Relaxed structures: Sc2BiAlO6

In Sc2BiAlO6, every Bi atom was replaced by Ga, Y or Lu. Each began in the structure of Sc2BiAlO6, and the atoms and the lattice relaxed within its symmetry.

Sc2LuAlO6 (R3), relaxed in PBE (VASP):
{"group": "R3", "cell": {"a": 5.315, "c": 14.231}, "sites": [["Al", "3a", 0, 0, 0.8482], ["Lu", "3a", 0, 0, 0.3605], ["O", "9b", 0.011, 0.7235, 0.755], ["O", "9b", 0.028, 0.3352, 0.9137], ["Sc", "3a", 0, 0, 0.1462], ["Sc", "3a", 0, 0, 0.6389]]}

Sc2LuAlO6 (R3), held on the lattice of Sc2BiAlO6, relaxed in PBE (VASP):
{"group": "R3", "cell": {"a": 5.394, "c": 14.572}, "sites": [["Al", "3a", 0, 0, 0.8474], ["Lu", "3a", 0, 0, 0.3601], ["O", "9b", 0.0103, 0.7222, 0.7553], ["O", "9b", 0.027, 0.3365, 0.9134], ["Sc", "3a", 0, 0, 0.1471], ["Sc", "3a", 0, 0, 0.6394]]}
